Relaxed structures: CePt2Si2

Films of CePt2Si2 with (100) faces were cut to different thicknesses. Each has the bulk's composition, and bare surfaces. Indices refer to the conventional cell of the ordered crystal (P4/nmm). The in-plane lattice was held at the bulk's, and all atoms relaxed.

CePt2Si2 (P4/nmm), relaxed in PBEsol (VASP):
{"group": "P4/nmm", "origin": 2, "cell": {"a": 4.204, "c": 9.755}, "sites": [["Ce", "2c", 0.25, 0.25, 0.2528], ["Pt", "2a", 0.25, 0.75, 0], ["Pt", "2c", 0.25, 0.25, 0.6218], ["Si", "2b", 0.25, 0.75, 0.5], ["Si", "2c", 0.25, 0.25, 0.8668]]}

The (100) surface of CePt2Si2 (P4/nmm), 4.2 Å film, relaxed in PBEsol (VASP):
10
Lattice="4.2044 0 0 0 9.755 0 0 0 15.1022" pbc="T T F"
Si 2.102 1.238 6.343
Si 0 4.938 6.339
Pt 2.102 3.707 6.548
Pt 0 0.19 6.678
Ce 2.102 7.221 6.789
Ce 0 2.534 8.313
Pt 2.102 9.565 8.424
Pt 0 6.048 8.554
Si 2.102 4.817 8.763
Si 0 8.517 8.759

The (100) surface of CePt2Si2 (P4/nmm), 6.3 Å film, relaxed in PBEsol (VASP):
15
Lattice="4.2044 0 0 0 9.755 0 0 0 17.2043" pbc="T T F"
Si 2.102 1.214 6.449
Si 0 4.906 6.381
Pt 2.102 3.687 6.582
Ce 2.102 7.287 6.551
Pt 0 0.095 6.684
Ce 0 2.435 8.602
Si 2.102 4.922 8.602
Pt 0 6.075 8.602
Si 0 8.429 8.602
Pt 2.102 9.692 8.602
Pt 0 0.095 10.521
Pt 2.102 3.687 10.622
Ce 2.102 7.287 10.654
Si 2.102 1.214 10.756
Si 0 4.906 10.824

The (100) surface of CePt2Si2 (P4/nmm), 8.4 Å film, relaxed in PBEsol (VASP):
20
Lattice="4.2044 0 0 0 9.755 0 0 0 19.3065" pbc="T T F"
Si 0 4.909 6.374
Si 2.102 1.174 6.455
Pt 2.102 3.675 6.526
Ce 2.102 7.281 6.621
Pt 0 0.071 6.744
Ce 0 2.474 8.507
Si 2.102 4.89 8.582
Pt 0 6.046 8.611
Pt 2.102 9.707 8.649
Si 0 8.404 8.688
Si 2.102 1.351 10.619
Pt 0 0.048 10.658
Pt 2.102 3.709 10.696
Si 0 4.865 10.725
Ce 2.102 7.281 10.8
Pt 2.102 9.684 12.562
Ce 0 2.474 12.686
Pt 0 6.08 12.78
Si 2.102 4.846 12.932
Si 0 8.581 12.851
